Computed properties of Zr2Si3C5 (I-4m2)

This crystal was modelled from Ti2Si3C5 (I-4m2; itself made from SiC by substitution) by replacing Ti by Zr.

Method
The geometry is from r2SCAN (our DFT code, 500 eV cutoff) under symmetry constraints. Values from PBEsol (our DFT code), the machine-learned potential MACE-MPA-0 and the hybrid HSE06 (our DFT code) follow a separate relaxation.

Computing times, on virtual CPUs of a shared AMD EPYC server
Method | k-points | One run
r2SCAN (our DFT code) | 10×10×10 | 86 s on 1 CPU
r2SCAN (VASP) | 10×10×10 | not given
PBEsol (our DFT code) | 10×10×10 | 52 s on 1 CPU
r2SCAN+rVV10 (VASP) | 10×10×10 | not given
HSE06 (our DFT code) | 10×10×10 | 75 s on 12 CPUs
MACE-MPA-0 | n/a | under 1 s on 1 CPU
One run is the wall time to compute the 10-atom cell from scratch, at fixed geometry with those k-points, plus any analysis of its bands, orbitals and charges, which differs between methods.

A machine-learned potential finds that this structure, once disturbed, distorts and gains at least 51 meV per atom. The formation energy's elemental references include diamond-cubic C. The density of states is a broadened average over interpolated bands, and can be 20% or more from the value at the Fermi level itself.

Structure
The crystal is tetragonal (I-4m2). Its primitive cell in fractional coordinates:
a, b, c = 3.249, 3.249, 12.157 Å; α, β, γ = 97.68°, 82.32°, 90°
C 0 0 0
C 0.3815 0.6185 0.237
C 0.7937 0.2063 0.4127
C 0.2063 0.7937 0.5873
C 0.6185 0.3815 0.763
Si 0.3385 0.1615 0.3229
Si 0.75 0.75 0.5
Si 0.1615 0.3385 0.6771
Zr 0.5582 0.9418 0.8836
Zr 0.9418 0.5582 0.1164

Properties
Property | r2SCAN | PBEsol | MACE-MPA-0 | HSE06
Formation energy (eV/atom) | −0.190 | −0.070 | −0.075 | −0.115
Volume per atom (Å³) | 12.60 | 12.47 | 12.64 | 12.52
Bulk modulus (GPa) | n/a | 183 | 176 | n/a
Density of states at E_F (states/eV per atom) | 0.08 | 0.11 | n/a | n/a
Shear modulus (GPa) | n/a | 40 | 39 | n/a
Highest phonon at Γ (cm⁻¹) | n/a | 787 | 697 | n/a

It has no band gap in r2SCAN, and the states at the Fermi level are mainly C p and Zr d.

Stability
At 0 K, PBEsol finds no imaginary vibration at the zone centre, though MACE-MPA-0 finds it unstable, with imaginary vibration in a supercell of 40 atoms (down to 101i cm⁻¹).